Relaxed structures: Ti4Sn4AsSe15

A second As atom was put on Se sites at different distances from the first, in As-doped TiSnSe4. All runs used one cell of 24 atoms, in which the atoms and the lattice relaxed.

Ti4Sn4AsSe15 (P3m1), relaxed in PBE+D3(BJ) (GPAW):
{"group": "P3m1", "cell": {"a": 7.377, "c": 11.745}, "sites": [["As", "1a", 0, 0, 0.0009], ["Se", "1a", 0, 0, 0.4844], ["Se", "1b", "1/3", "2/3", 0.7633], ["Se", "1c", "2/3", "1/3", 0.2489], ["Se", "3d", 0.0014, 0.5007, 0.0015], ["Se", "3d", 0.167, 0.334, 0.2499], ["Se", "3d", 0.3316, 0.1658, 0.7647], ["Se", "3d", 0.5002, 0.0005, 0.4843], ["Sn", "1c", "2/3", "1/3", 0.6253], ["Sn", "3d", 0.1666, 0.3332, 0.6243], ["Ti", "1b", "1/3", "2/3", 0.1254], ["Ti", "3d", 0.3299, 0.165, 0.1259]]}

Ti2Sn2AsSe7 (Cm), close pair, relaxed in PBE+D3(BJ) (GPAW):
{"group": "Cm", "cell": {"a": 12.815, "b": 7.386, "c": 11.694, "beta": 93.05}, "sites": [["As", "2a", 0.0206, 0, 0.0191], ["As", "2a", 0.1399, 0, 0.1969], ["Se", "2a", 0.0173, 0.5, 0.0039], ["Se", "2a", 0.0181, 0.5, 0.5118], ["Se", "2a", 0.1567, 0.5, 0.2318], ["Se", "2a", 0.3397, 0, 0.7545], ["Se", "2a", 0.3422, 0.5, 0.7575], ["Se", "2a", 0.4969, 0.5, 0.5112], ["Se", "4b", 0.0838, 0.2466, 0.7533], ["Se", "4b", 0.242, 0.2459, 0.5153], ["Se", "4b", 0.2623, 0.2514, 0.9989], ["Se", "4b", 0.3882, 0.2366, 0.2383], ["Sn", "2a", 0.3226, 0.5, 0.3791], ["Sn", "2a", 0.34, 0, 0.3993], ["Sn", "4b", 0.074, 0.2387, 0.3569], ["Ti", "2a", 0.1763, 0.5, 0.8759], ["Ti", "2a", 0.1771, 0, 0.8723], ["Ti", "4b", 0.426, 0.245, 0.8805]]}

Ti2Sn2AsSe7 (P3m1), middle pair, relaxed in PBE+D3(BJ) (GPAW):
{"group": "P3m1", "cell": {"a": 7.345, "c": 11.738}, "sites": [["As", "1a", 0, 0, 0.9978], ["As", "1b", "1/3", "2/3", 0.7718], ["Se", "1a", 0, 0, 0.4897], ["Se", "1c", "2/3", "1/3", 0.2468], ["Se", "3d", 0.0039, 0.502, 0.0001], ["Se", "3d", 0.1662, 0.3325, 0.2499], ["Se", "3d", 0.3333, 0.1667, 0.7668], ["Se", "3d", 0.5021, 0.0042, 0.4805], ["Sn", "1c", "2/3", "1/3", 0.6247], ["Sn", "3d", 0.1702, 0.3404, 0.6257], ["Ti", "1b", "1/3", "2/3", 0.1272], ["Ti", "3d", 0.3295, 0.1648, 0.1244]]}

Ti2Sn2AsSe7 (P3m1), far pair, relaxed in PBE+D3(BJ) (GPAW):
{"group": "P3m1", "cell": {"a": 7.345, "c": 11.719}, "sites": [["As", "1a", 0, 0, 0.0001], ["As", "1a", 0, 0, 0.4753], ["Se", "1b", "1/3", "2/3", 0.7578], ["Se", "1c", "2/3", "1/3", 0.2494], ["Se", "3d", 0.0033, 0.5016, 0.0027], ["Se", "3d", 0.1655, 0.3309, 0.253], ["Se", "3d", 0.3356, 0.1678, 0.7683], ["Se", "3d", 0.5009, 0.0018, 0.4816], ["Sn", "1c", "2/3", "1/3", 0.6249], ["Sn", "3d", 0.1628, 0.3256, 0.6227], ["Ti", "1b", "1/3", "2/3", 0.1277], ["Ti", "3d", 0.3303, 0.1651, 0.1267]]}
